Relaxed structures: NiSn

In NiSn, a fraction x of the Sn atoms was replaced by In. Every composition used one cell of 12 atoms with 6 of these sites, and the atoms and the lattice relaxed.

Ni3InSn2 (R32), relaxed in PBEsol (our DFT code):
{"group": "R32", "cell": {"a": 6.817, "c": 15.056}, "sites": [["In", "6c", 0, 0, 0.1662], ["Ni", "18f", 0.0016, 0.3303, 0.416], ["Sn", "3b", 0, 0, 0.5], ["Sn", "9d", 0, 0.6698, 0]]}

Ni3InSn2 (R32), relaxed in BEEF-vdW (VASP):
{"group": "R32", "cell": {"a": 6.972, "c": 15.435}, "sites": [["In", "6c", 0, 0, 0.3339], ["Ni", "18f", 0.0018, 0.3298, 0.9159], ["Sn", "3a", 0, 0, 0], ["Sn", "9e", 0, 0.6701, 0.5]]}

Ni3In2Sn (R32), relaxed in PBEsol (our DFT code):
{"group": "R32", "cell": {"a": 6.844, "c": 15.02}, "sites": [["In", "3a", 0, 0, 0], ["In", "9e", 0, 0.6626, 0.5], ["Ni", "18f", 0.0017, 0.3391, 0.0827], ["Sn", "6c", 0, 0, 0.3329]]}

Ni3In2Sn (R32), relaxed in BEEF-vdW (VASP):
{"group": "R32", "cell": {"a": 7.017, "c": 15.402}, "sites": [["In", "3a", 0, 0, 0], ["In", "9e", 0, 0.6622, 0.5], ["Ni", "18f", 0.0018, 0.3399, 0.0825], ["Sn", "6c", 0, 0, 0.333]]}

Ni3In2Sn (R32), relaxed in r2SCAN+rVV10 (our DFT code):
{"group": "R32", "cell": {"a": 6.838, "c": 15.083}, "sites": [["In", "3a", 0, 0, 0], ["In", "9e", 0, 0.6626, 0.5], ["Ni", "18f", 0.0018, 0.3392, 0.0826], ["Sn", "6c", 0, 0, 0.3329]]}

Ni3In2Sn (R32), relaxed in HSE06 (our DFT code):
{"group": "R32", "cell": {"a": 6.8, "c": 15.453}, "sites": [["In", "3a", 0, 0, 0], ["In", "9e", 0, 0.661, 0.5], ["Ni", "18f", 0.0031, 0.3409, 0.0821], ["Sn", "6c", 0, 0, 0.3321]]}

Ni6In5Sn (R32), relaxed in PBEsol (our DFT code):
{"group": "R32", "cell": {"a": 6.858, "c": 15.015}, "sites": [["In", "6c", 0, 0, 0.3337], ["In", "9e", 0, 0.6708, 0.5], ["Ni", "18f", 0.0018, 0.329, 0.917], ["Sn", "3a", 0, 0, 0]]}

Ni6In5Sn (R32), relaxed in BEEF-vdW (VASP):
{"group": "R32", "cell": {"a": 7.036, "c": 15.415}, "sites": [["In", "6c", 0, 0, 0.3335], ["In", "9e", 0, 0.671, 0.5], ["Ni", "18f", 0.0016, 0.3281, 0.9171], ["Sn", "3a", 0, 0, 0]]}

NiIn (P63/mmc), relaxed in r2SCAN (our DFT code):
{"group": "P6_3/mmc", "cell": {"a": 4.001, "c": 4.998}, "sites": [["In", "2c", "1/3", "2/3", 0.25], ["Ni", "2a", 0, 0, 0]]}

NiIn (P63/mmc), relaxed in PBEsol (our DFT code):
{"group": "P6_3/mmc", "cell": {"a": 3.987, "c": 4.955}, "sites": [["In", "2d", "1/3", "2/3", 0.75], ["Ni", "2a", 0, 0, 0]]}

NiIn (P63/mmc), relaxed in BEEF-vdW (VASP):
{"group": "P6_3/mmc", "cell": {"a": 4.093, "c": 5.092}, "sites": [["In", "2d", "1/3", "2/3", 0.75], ["Ni", "2a", 0, 0, 0]]}

NiIn (P63/mmc), relaxed in r2SCAN+rVV10 (our DFT code):
{"group": "P6_3/mmc", "cell": {"a": 3.976, "c": 4.99}, "sites": [["In", "2d", "1/3", "2/3", 0.75], ["Ni", "2a", 0, 0, 0]]}

NiIn (P63/mmc), relaxed in HSE06 (our DFT code):
{"group": "P6_3/mmc", "cell": {"a": 3.931, "c": 5.183}, "sites": [["In", "2c", "1/3", "2/3", 0.25], ["Ni", "2a", 0, 0, 0]]}
